Relaxed structures: Ba2BiTaO6

Biaxial strain was applied to Ba2BiTaO6 in the (001) plane. Positive strain is tensile. The atoms and the rest of the lattice relaxed, so that the only stress is the imposed one.

Ba2BiTaO6 (Fm-3m), -0.8% biaxial strain in the (001) plane, relaxed in PBE (Quantum ESPRESSO):
{"group": "I4/mmm", "cell": {"a": 6.087, "c": 8.716}, "sites": [["Ba", "4d", 0, 0.5, 0.25], ["Bi", "2a", 0, 0, 0], ["O", "4e", 0, 0, 0.2695], ["O", "8h", 0.2314, 0.2314, 0.5], ["Ta", "2b", 0, 0, 0.5]]}

Ba2BiTaO6 (Fm-3m), +0.8% biaxial strain in the (001) plane, relaxed in PBE (Quantum ESPRESSO):
{"group": "I4/mmm", "cell": {"a": 6.186, "c": 8.643}, "sites": [["Ba", "4d", 0, 0.5, 0.25], ["Bi", "2a", 0, 0, 0], ["O", "4e", 0, 0, 0.2689], ["O", "8h", 0.2302, 0.2302, 0.5], ["Ta", "2b", 0, 0, 0.5]]}

Ba2BiTaO6 (Fm-3m), +1.6% biaxial strain in the (001) plane, relaxed in PBE (Quantum ESPRESSO):
{"group": "I4/mmm", "cell": {"a": 6.235, "c": 8.609}, "sites": [["Ba", "4d", 0, 0.5, 0.25], ["Bi", "2a", 0, 0, 0], ["O", "4e", 0, 0, 0.2686], ["O", "8h", 0.2295, 0.2295, 0.5], ["Ta", "2b", 0, 0, 0.5]]}

Ba2BiTaO6 (Fm-3m), +1.6% biaxial strain in the (001) plane, other dimensions held, relaxed in PBE (Quantum ESPRESSO):
{"group": "I4/mmm", "cell": {"a": 6.235, "c": 8.678}, "sites": [["Ba", "4d", 0, 0.5, 0.25], ["Bi", "2a", 0, 0, 0], ["O", "4e", 0, 0, 0.2692], ["O", "8h", 0.2295, 0.2295, 0.5], ["Ta", "2b", 0, 0, 0.5]]}
